Relaxed structures: Si3Ge

Films of Si3Ge with (010) faces were cut to different thicknesses. Hydrogen caps every broken bond. The in-plane lattice was held at the bulk's, and all atoms relaxed.

The (010) surface of Si3Ge (Cc), 6.7 Å film, hydrogen-capped, relaxed in PBE (GPAW):
24
Lattice="6.7589 -0.0016 0 -0.0286 6.7541 0 0 0 20.3615" pbc="T T F"
H 5.986 5.205 6.44
H 4.091 1.508 6.509
H 0.733 1.936 6.516
H 2.65 4.839 6.554
Si 4.366 0.982 7.894
Si 1.045 2.395 7.916
Si 2.351 4.342 7.946
Ge 5.706 5.772 7.873
Si 2.36 0.95 9.162
Ge 5.746 2.399 9.214
Si 4.349 4.372 9.227
Si 0.998 5.764 9.183
Ge 2.366 2.4 11.147
Si 0.969 4.373 11.134
Si 5.74 0.95 11.199
Si 4.378 5.763 11.179
Si 4.425 2.394 12.445
Si 5.731 4.341 12.416
Si 0.987 0.983 12.468
Ge 2.327 5.773 12.489
H 4.113 1.935 13.846
H 6.03 4.838 13.807
H 0.711 1.509 13.853
H 2.606 5.205 13.921

The (010) surface of Si3Ge (Cc), 10.1 Å film, hydrogen-capped, relaxed in PBE (GPAW):
32
Lattice="6.7589 -0.0016 0 -0.0286 6.7541 0 0 0 23.7347" pbc="T T F"
H 5.989 5.213 6.428
H 4.101 1.51 6.505
H 0.74 1.933 6.506
H 2.633 4.847 6.55
Si 4.371 0.983 7.891
Si 1.047 2.392 7.908
Si 2.346 4.343 7.941
Ge 5.708 5.77 7.865
Si 2.363 0.947 9.157
Ge 5.753 2.4 9.216
Si 4.345 4.37 9.218
Si 0.992 5.762 9.188
Si 5.741 0.982 11.226
Ge 2.363 2.377 11.163
Si 0.961 4.403 11.167
Si 4.39 5.736 11.187
Si 4.404 2.359 12.548
Si 5.727 4.36 12.508
Si 0.976 1.026 12.568
Ge 2.349 5.754 12.572
Si 4.359 0.993 14.517
Si 1.006 2.385 14.547
Ge 5.739 5.777 14.519
Si 2.348 4.324 14.577
Si 2.36 0.966 15.793
Si 4.356 4.36 15.844
Si 1.033 5.769 15.827
Ge 5.722 2.393 15.87
H 2.647 1.47 17.185
H 4.086 4.887 17.23
H 0.726 5.31 17.229
H 6.004 1.836 17.307

The (010) surface of Si3Ge (Cc), 13.5 Å film, hydrogen-capped, relaxed in PBE (GPAW):
40
Lattice="6.7589 -0.0016 0 -0.0286 6.7541 0 0 0 27.108" pbc="T T F"
H 5.989 5.212 6.422
H 4.106 1.512 6.498
H 0.739 1.933 6.5
H 2.631 4.849 6.543
Si 4.373 0.984 7.884
Si 1.047 2.392 7.902
Si 2.344 4.344 7.935
Ge 5.708 5.77 7.859
Si 2.365 0.946 9.15
Ge 5.755 2.402 9.213
Si 4.343 4.369 9.213
Si 0.992 5.764 9.184
Si 5.736 0.984 11.223
Ge 2.362 2.376 11.157
Si 0.966 4.405 11.163
Si 4.393 5.734 11.181
Si 5.731 4.357 12.505
Si 0.969 1.023 12.567
Si 4.397 2.359 12.552
Ge 2.359 5.758 12.576
Si 4.348 1.022 14.541
Ge 5.738 5.757 14.532
Si 1.017 2.36 14.556
Si 2.352 4.358 14.602
Si 2.356 0.985 15.885
Si 4.346 4.405 15.945
Si 1.013 5.735 15.927
Ge 5.741 2.375 15.951
Ge 2.375 2.403 17.895
Si 0.964 4.369 17.895
Si 4.371 5.763 17.924
Si 5.744 0.946 17.958
Si 0.993 0.985 19.224
Si 4.427 2.391 19.206
Si 5.723 4.343 19.173
Ge 2.328 5.771 19.249
H 0.726 1.513 20.61
H 4.118 1.932 20.608
H 6.011 4.848 20.565
H 2.609 5.213 20.686
